Relaxed structures: Cu3Sn

In Cu3Sn, one Cu atom in 18 was replaced by Fe, Ag or Au. All runs used one cell of 24 atoms, in which the atoms and the lattice relaxed.

Fe substituting for Cu in Cu3Sn (P63/mmc), 1 in 18, spin-polarized, relaxed in PBEsol:
24
Lattice="2.7493 -4.7424 -4.2511 -5.4817 0.0097 -4.2511 2.7344 4.7362 -4.2537" pbc="T T T"
Cu -1.302 -0.748 -9.558
Cu 1.264 -0.739 -9.559
Cu -0.003 1.468 -9.576
Cu -1.448 -3.989 -7.439
Sn -2.744 -1.563 -7.434
Sn 2.738 -1.578 -7.441
Cu 0.007 -1.494 -7.45
Cu -1.242 0.72 -7.441
Cu 1.299 0.745 -7.432
Cu 4.185 0.742 -7.445
Sn -0.016 3.162 -7.448
Cu -2.763 3.317 -7.434
Cu 2.75 -3.285 -5.296
Sn -0.002 -3.154 -5.314
Fe -4.101 -0.787 -5.314
Cu -1.271 -0.727 -5.306
Cu 1.274 -0.721 -5.323
Cu -0.001 1.506 -5.324
Sn -2.761 1.554 -5.345
Sn 2.758 1.609 -5.285
Cu 1.473 4.007 -5.335
Cu -0.002 -1.484 -3.189
Cu 1.23 0.728 -3.197
Cu -1.297 0.751 -3.186

Ag substituting for Cu in Cu3Sn (P63/mmc), 1 in 18, relaxed in PBEsol:
24
Lattice="2.7411 -4.771 -4.2882 -5.5023 -0.0116 -4.2882 2.7613 4.7826 -4.2882" pbc="T T T"
Cu -1.26 -0.723 -9.658
Cu 1.293 -0.72 -9.643
Cu 0 1.49 -9.643
Sn -2.714 -1.609 -7.567
Cu -1.468 -4.017 -7.463
Sn 2.74 -1.582 -7.504
Cu -0.001 -1.464 -7.497
Cu 1.268 0.733 -7.511
Cu -1.306 0.754 -7.504
Cu 4.24 0.75 -7.512
Cu -2.77 3.25 -7.472
Sn 0.037 3.155 -7.441
Sn -0.014 -3.18 -5.36
Cu 2.716 -3.242 -5.378
Ag -4.183 -0.773 -5.36
Cu 1.27 -0.76 -5.365
Cu -1.291 -0.745 -5.366
Cu -0.004 1.453 -5.351
Sn 2.727 1.548 -5.384
Sn -2.718 1.635 -5.336
Cu 1.424 4.04 -5.342
Cu -0.017 -1.503 -3.258
Cu -1.271 0.724 -3.209
Cu 1.302 0.785 -3.249

Au substituting for Cu in Cu3Sn (P63/mmc), 1 in 18, relaxed in PBEsol:
24
Lattice="2.7453 -4.7754 -4.2886 -5.5083 -0.0102 -4.2886 2.7639 4.7872 -4.2898" pbc="T T T"
Cu -1.254 -0.734 -9.663
Cu 1.303 -0.716 -9.645
Cu -0.005 1.478 -9.645
Sn -2.712 -1.612 -7.568
Cu -1.482 -4.02 -7.462
Sn 2.744 -1.583 -7.506
Cu 0.003 -1.47 -7.501
Cu -1.294 0.749 -7.506
Cu 1.275 0.734 -7.51
Cu 4.23 0.756 -7.511
Cu -2.777 3.253 -7.473
Sn 0.041 3.157 -7.444
Sn -0.024 -3.176 -5.361
Cu 2.705 -3.243 -5.381
Au -4.191 -0.771 -5.361
Cu 1.273 -0.769 -5.367
Cu -1.281 -0.733 -5.367
Sn 2.738 1.536 -5.38
Cu 0.01 1.455 -5.348
Sn -2.705 1.638 -5.343
Cu 1.417 4.056 -5.342
Cu -0.023 -1.492 -3.259
Cu -1.284 0.736 -3.212
Cu 1.304 0.79 -3.25
